Relaxed structures: CuBS2

In CuBS2, one S atom in 16 was replaced by Cl or I. All runs used one cell of 32 atoms, in which the atoms and the lattice relaxed.

Cl substituting for S in CuBS2 (I-42d), 1 in 16, spin-polarized, relaxed in PBE (GPAW):
32
Lattice="5.0594 5.1051 -0.0975 -4.9983 5.0458 0.003 4.937 -0.0552 9.1297" pbc="T T T"
B -2.493 2.548 0.007
Cu -0.143 5.223 -0.029
S 1.596 6.346 1.039
S 3.439 3.721 1.195
S -1.523 3.786 1.159
Cl 1.497 1.046 1.282
B 2.556 5.083 2.21
Cu -0.003 7.459 2.227
Cu -0.094 2.549 2.416
B -2.573 4.888 2.388
S 1.267 4.102 3.374
S -1.294 5.965 3.424
S 3.803 6.032 3.386
S 1.259 9.005 3.413
Cu 2.457 2.505 4.497
B -0.011 5.023 4.546
B 5.04 5.012 4.52
Cu 2.52 7.51 4.561
S 4.137 8.812 5.542
S 3.985 3.791 5.644
S 6.106 6.254 5.624
S 0.952 6.292 5.71
B 5.131 7.55 6.682
B 4.957 2.541 6.779
Cu 7.655 4.881 6.922
Cu 2.54 5.072 6.876
S 3.753 6.785 7.819
S 3.732 1.574 7.987
S 1.243 3.492 7.968
S 6.058 3.594 7.957
B 7.872 3.296 8.478
Cu 4.55 9.784 8.721

I substituting for S in CuBS2 (I-42d), 1 in 16, spin-polarized, relaxed in PBE (GPAW):
32
Lattice="5.0027 5.1494 -0.0989 -5.0027 5.1494 -0.0989 5.0027 -0.1776 9.2378" pbc="T T T"
Cu -0.187 5.255 -0.09
B 2.493 7.699 -0.124
S 3.5 3.925 1.025
S 1.505 6.415 1.031
I 1.657 1.265 1.13
S -1.503 3.755 1.136
B 2.493 5.13 2.186
Cu -0.187 7.574 2.152
Cu -0.132 2.566 2.451
B -2.437 4.707 2.527
S 1.294 4.1 3.386
S -1.254 5.906 3.44
S 3.764 6.025 3.382
S 1.197 9.007 3.403
Cu 2.53 2.478 4.472
B 5 4.997 4.548
B 0.058 5.051 4.576
Cu 2.548 7.572 4.557
S 6.009 6.329 5.574
S 4.105 8.9 5.601
S 3.997 3.751 5.699
S 1.006 6.323 5.726
Cu 7.551 5.08 6.743
B 5.061 7.6 6.724
B 5 2.506 6.851
Cu 2.53 5.024 6.927
S 6.199 3.644 7.897
S 3.749 6.746 7.86
S 3.764 1.477 8.017
S 1.294 3.402 8.012
Cu 4.871 10.086 8.849
B 7.568 2.795 8.871
